Computed properties of Mg2Pd2Sn (Immm)

Mg2Pd2Sn was built from Mg2Pd2Ga (Immm) by replacing Ga by Sn.

How was it computed?
We optimised the atoms and lattice with plane-wave r2SCAN in our DFT code, keeping the symmetry. For comparison we relaxed it with the hybrid HSE06 (our DFT code), the machine-learned potential PET-OMat-S and the hybrid HISS (our DFT code).

Computing times, on virtual CPUs of a shared AMD EPYC server
Method | k-points | One run
r2SCAN (our DFT code) | 11×11×11 | 68 s on 1 CPU
r2SCAN (VASP) | 11×11×11 | not given
r2SCAN (our DFT code, second run) | 11×11×11 | 48 s on 1 CPU
HISS (our DFT code) | 9×9×9 | 38 s on 8 CPUs
HSE06 (our DFT code) | 9×9×9 | 32 s on 8 CPUs
PET-OMat-S | n/a | under 1 s on 1 CPU
One run is the wall time to compute the 5-atom cell from scratch, at fixed geometry with those k-points, plus any analysis of its bands, orbitals and charges, which differs between methods.

A machine-learned potential finds that this structure, once disturbed, distorts and gains at least 35 meV per atom. HSE06 tends to make a metal's bands too wide and its moments too large, so a GGA is often nearer to measurement. HISS tends to make a metal's bands too wide and its moments too large, so a GGA is often nearer to measurement. HISS is a doubly range-separated hybrid on PBE, with exact exchange only at middle range. The density of states is a broadened average over interpolated bands, and can be 20% or more from the value at the Fermi level itself.

Where are the atoms?
The crystal is orthorhombic (Immm). Its primitive cell in extended XYZ format, in Å:
5
Lattice="-2.1948 2.8027 3.7965 2.1948 -2.8027 3.7965 2.1948 2.8027 -3.7965" pbc="T T T"
Mg 0 0 2.338
Mg 0 0 5.255
Sn 2.195 0 0
Pd 0 1.473 0
Pd 0 4.132 0

What does the calculation predict?
Method | Formation energy (eV/atom) | Volume per atom (Å³) | Density of states at E_F (states/eV per atom) | Highest phonon at Γ (cm⁻¹)
r2SCAN | −0.533 | 18.68 | 0.37 | 295
HSE06 | −0.663 | 18.76 | 0.31 | 290
PET-OMat-S | −0.541 | 19.16 | n/a | 287
HISS | n/a | 18.70 | 0.30 | 294

It has no band gap in r2SCAN. It has none in HISS or HSE06 either.

What is known of its stability?
At 0 K, r2SCAN finds no imaginary vibration at the zone centre, though PBEsol in our DFT code finds almost no stiffness against one strain.